Relaxed structures: Zn2SeS

One point defect at a time was put into strained Zn2SeS: Se vacancy; Li interstitial. The perfect cell has 32 atoms. Its lattice was held, and the atoms relaxed.

Zn2SeS (P-4m2), under +2% of biaxial strain in the (001) plane, relaxed in PBEsol (Quantum ESPRESSO):
{"group": "P-4m2", "cell": {"a": 3.966, "c": 5.346}, "sites": [["S", "1d", 0, 0, 0.5], ["Se", "1b", 0.5, 0.5, 0], ["Zn", "2g", 0, 0.5, 0.2637]]}

A neutral Se vacancy in Zn2SeS (P-4m2), under +2% of biaxial strain in the (001) plane, 32-atom cell, relaxed in PBEsol (Quantum ESPRESSO):
31
Lattice="0 -7.9316 -5.3462 0 7.9316 -5.3462 7.9316 0 -5.3462" pbc="T T T"
Se 3.98 -1.984 -11.967
Zn 4.013 -4.011 -10.583
Zn 4.013 0.042 -10.583
Zn 3.919 3.92 -10.583
S 5.965 -7.914 -9.355
S 5.99 -3.94 -9.358
S 1.967 0.017 -9.356
S 5.99 -0.029 -9.358
S 5.965 3.945 -9.355
Zn 2.213 -1.984 -8.258
Zn 5.72 5.947 -8.257
Zn 6.022 -5.905 -8.058
Zn 5.932 -1.984 -8.077
Zn 6.022 1.936 -8.058
Zn 1.91 2.027 -8.058
Se 3.966 -5.95 -6.703
Se 3.966 1.981 -6.703
Se 0 5.947 -6.661
Se 0 -5.722 -6.588
Se 3.952 -1.984 -6.621
Se 0 1.753 -6.588
Zn -0.001 -3.283 -5.425
Zn -0.001 -0.686 -5.425
Zn 0.001 -7.846 -5.332
Zn 0.001 3.877 -5.332
Zn 3.919 0.042 -5.237
S 1.942 -3.94 -4.012
S 1.942 -0.029 -4.012
S 1.967 3.945 -4.01
Zn 2 -1.984 -2.73
Zn 1.91 1.936 -2.712

A neutral Li interstitial in Zn2SeS (P-4m2), under +2% of biaxial strain in the (001) plane, 32-atom cell, relaxed in PBEsol (Quantum ESPRESSO):
{"group": "I-42m", "cell": {"a": 11.217, "c": 10.692}, "sites": [["Li", "2b", 0, 0, 0.5], ["S", "4d", 0, 0.5, 0.25], ["S", "4e", 0, 0, 0.255], ["S", "8i", 0.245, 0.245, 0.745], ["Se", "8f", 0, 0.2496, 0], ["Se", "8g", 0, 0.2473, 0.5], ["Zn", "8i", 0.1232, 0.1232, 0.8674], ["Zn", "8i", 0.1342, 0.1342, 0.3587], ["Zn", "16j", 0.1238, 0.3758, 0.6313]]}
